Relaxed structures: YS

Films of YS with (001) faces were cut to different thicknesses. Each has the bulk's composition, and bare surfaces. The in-plane lattice was held at the bulk's, and all atoms relaxed.

The (001) surface of YS (Fm-3m), 8.3 Å film, relaxed in PBE (Quantum ESPRESSO):
6
Lattice="3.9083 0 0 0 3.9083 0 0 0 18.5278" pbc="T T F"
S 1.954 1.954 6.318
Y 0 0 6.69
S 0 0 9.264
Y 1.954 1.954 9.264
Y 0 0 11.837
S 1.954 1.954 12.209

The (001) surface of YS (Fm-3m), 11.1 Å film, relaxed in PBE (Quantum ESPRESSO):
8
Lattice="3.9083 0 0 0 3.9083 0 0 0 21.2917" pbc="T T F"
S 1.954 1.954 6.276
Y 0 0 6.669
Y 1.954 1.954 9.116
S 0 0 9.354
S 1.954 1.954 11.938
Y 0 0 12.176
Y 1.954 1.954 14.623
S 0 0 15.016

The (001) surface of YS (Fm-3m), 13.8 Å film, relaxed in PBE (Quantum ESPRESSO):
10
Lattice="3.9083 0 0 0 3.9083 0 0 0 24.0556" pbc="T T F"
S 1.954 1.954 6.291
Y 0 0 6.683
Y 1.954 1.954 9.164
S 0 0 9.323
Y 0 0 12.028
S 1.954 1.954 12.028
S 0 0 14.733
Y 1.954 1.954 14.892
Y 0 0 17.373
S 1.954 1.954 17.764

The (001) surface of YS (Fm-3m), 16.6 Å film, relaxed in PBE (Quantum ESPRESSO):
12
Lattice="3.9083 0 0 0 3.9083 0 0 0 26.8195" pbc="T T F"
S 1.954 1.954 6.328
Y 0 0 6.7
Y 1.954 1.954 9.243
S 0 0 9.302
Y 0 0 11.974
S 1.954 1.954 12.058
S 0 0 14.762
Y 1.954 1.954 14.845
S 1.954 1.954 17.517
Y 0 0 17.576
Y 1.954 1.954 20.119
S 0 0 20.492
